Relaxed structures: SiC

Shear strain was applied to SiC between [0001] and [1-100]. The strain is the decrease of the right angle between them, in hundredths of a radian. Only the atoms relaxed in the strained cells.

SiC (R3m), +1.2% shear strain between [0001] and [1-100], relaxed in LDA (VASP):
{"group": "Cm", "cell": {"a": 5.313, "b": 3.067, "c": 20.117, "beta": 94.36}, "sites": [["C", "2a", 0.0316, 0.5, 0.5936], ["C", "2a", 0.0317, 0, 0.0938], ["C", "2a", 0.1563, 0.5, 0.9684], ["C", "2a", 0.1566, 0, 0.4688], ["C", "2a", 0.2399, 0.5, 0.2186], ["C", "2a", 0.2814, 0, 0.8435], ["C", "2a", 0.4065, 0.5, 0.7186], ["C", "2a", 0.448, 0, 0.3435], ["Si", "2a", 0.1245, 0, 0.3748], ["Si", "2a", 0.1245, 0.5, 0.8746], ["Si", "2a", 0.2081, 0.5, 0.1248], ["Si", "2a", 0.2496, 0, 0.7497], ["Si", "2a", 0.3748, 0.5, 0.6248], ["Si", "2a", 0.4163, 0, 0.2497], ["Si", "2a", 0.4995, 0.5, 0.9997], ["Si", "2a", 0.4997, 0, 0.4999]]}

SiC (R3m), +2.4% shear strain between [0001] and [1-100], relaxed in LDA (VASP):
{"group": "Cm", "cell": {"a": 5.313, "b": 3.067, "c": 20.097, "beta": 93.68}, "sites": [["C", "2a", 0.0319, 0.5, 0.5936], ["C", "2a", 0.0325, 0, 0.0938], ["C", "2a", 0.1567, 0.5, 0.9684], ["C", "2a", 0.1567, 0, 0.4688], ["C", "2a", 0.2403, 0.5, 0.2186], ["C", "2a", 0.2817, 0, 0.8435], ["C", "2a", 0.4068, 0.5, 0.7186], ["C", "2a", 0.4479, 0, 0.3435], ["Si", "2a", 0.1238, 0, 0.3748], ["Si", "2a", 0.1242, 0.5, 0.8746], ["Si", "2a", 0.2081, 0.5, 0.1248], ["Si", "2a", 0.2494, 0, 0.7497], ["Si", "2a", 0.3745, 0.5, 0.6248], ["Si", "2a", 0.4161, 0, 0.2497], ["Si", "2a", 0.4991, 0, 0.4999], ["Si", "2a", 0.4994, 0.5, 0.9998]]}

SiC (R3m), +3.6% shear strain between [0001] and [1-100], relaxed in LDA (VASP):
{"group": "Cm", "cell": {"a": 5.314, "b": 3.067, "c": 20.078, "beta": 93.0}, "sites": [["C", "2a", 0.0321, 0.5, 0.5936], ["C", "2a", 0.0334, 0, 0.0937], ["C", "2a", 0.1565, 0, 0.4688], ["C", "2a", 0.1572, 0.5, 0.9684], ["C", "2a", 0.2407, 0.5, 0.2186], ["C", "2a", 0.2821, 0, 0.8435], ["C", "2a", 0.4071, 0.5, 0.7186], ["C", "2a", 0.4478, 0, 0.3435], ["Si", "2a", 0.1231, 0, 0.3748], ["Si", "2a", 0.1241, 0.5, 0.8747], ["Si", "2a", 0.2082, 0.5, 0.1248], ["Si", "2a", 0.2491, 0, 0.7498], ["Si", "2a", 0.3741, 0.5, 0.6248], ["Si", "2a", 0.4158, 0, 0.2497], ["Si", "2a", 0.4984, 0, 0.4999], ["Si", "2a", 0.4994, 0.5, 0.9998]]}
